Crystal record: RbKAuSb (Ama2)

The starting structure is a calculated one from the Open Quantum Materials Database.

Method
Our DFT code relaxed the cell in r2SCAN, with our DFT code's soft PAW datasets, plane waves to 500 eV, Gaussian smearing of 0.02 eV. That geometry also served for the hybrid HSE06 (VASP). A copy was also relaxed with PBEsol (our DFT code) and the machine-learned potential MACE-MPA-0.

Computing times, on virtual CPUs of a shared Intel Xeon server
Method | k-points | One run
r2SCAN (our DFT code) | 4×4×4 | 3.9 min on 1 CPU
PBEsol (our DFT code) | 4×4×4 | 1.7 min on 1 CPU
TPSS (VASP) | 4×4×4 | not given
r2SCAN-L (VASP) | 4×4×4 | not given
N12-SX (VASP) | 2×2×2 | not given
HSE06 (VASP) | 2×2×2 | not given
MACE-MPA-0 | n/a | under 1 s on 1 CPU
One run is the wall time to compute the 8-atom cell from scratch, at fixed geometry with those k-points, plus any analysis of its bands, orbitals and charges, which differs between methods.

Spin-orbit coupling is left out of the properties listed below, though the crystal holds Sb.

Structure
The crystal is orthorhombic (Ama2). Its primitive cell in fractional coordinates:
a, b, c = 6.781, 6.681, 6.681 Å; α, β, γ = 72.31°, 90°, 90°
K 0.25 0.4906 0.8361
K 0.75 0.8361 0.4906
Rb 0.25 0.8253 0.1715
Rb 0.75 0.1715 0.8253
Sb 0.25 0.0719 0.5914
Sb 0.75 0.5914 0.0719
Au 0 0.3223 0.3223
Au 0.5 0.3223 0.3223

Properties
Band gap (eV): r2SCAN gives 1.33, HSE06 gives 1.61, PBEsol gives 1.01
Formation energy (eV/atom): r2SCAN gives −0.609, PBEsol gives −0.461, MACE-MPA-0 gives −0.507
Volume per atom (Å³): r2SCAN gives 36.04, PBEsol gives 34.66, MACE-MPA-0 gives 36.83
Mean static permittivity: r2SCAN gives 11.7
Bulk modulus (GPa): PBEsol gives 18, MACE-MPA-0 gives 18
Harmonic-mean electron mass (m_e): r2SCAN gives 0.421, PBEsol gives 0.362
Mean electronic permittivity: r2SCAN gives 6.58
Shear modulus (GPa): PBEsol gives 8, MACE-MPA-0 gives 8
Debye temperature from elasticity (K): PBEsol gives 122, MACE-MPA-0 gives 124

In r2SCAN the gap is nearly direct.

Stability
At 0 K, r2SCAN finds no imaginary vibration at the zone centre.